Relaxed structures: GaS

In a sheet of GaS, every S atom was replaced by Se or Te. Each began in the structure of GaS, and the atoms and the in-plane lattice relaxed within its symmetry.

A sheet of GaSe, relaxed in PBEsol (GPAW):
4
Lattice="3.765 0 0 -1.8825 3.2606 0 0 0 17.8457" pbc="T T F"
Se 1.883 1.087 6.528
Ga 0 0 7.705
Ga 0 0 10.141
Se 0 2.174 11.317

A sheet of GaTe, relaxed in PBEsol (GPAW):
4
Lattice="4.067 0 0 -2.0335 3.5221 0 0 0 18.1335" pbc="T T F"
Te 2.034 1.174 6.587
Ga 0 0 7.853
Ga 0 0 10.281
Te 0 2.348 11.547

A sheet of GaSe, held on the lattice of GaS, relaxed in PBEsol (GPAW):
4
Lattice="3.5954 0 0 -1.7977 3.1137 0 0 0 17.6407" pbc="T T F"
Se 1.798 1.038 6.343
Ga 0 0 7.603
Ga 0 0 10.038
Se 0 2.076 11.298
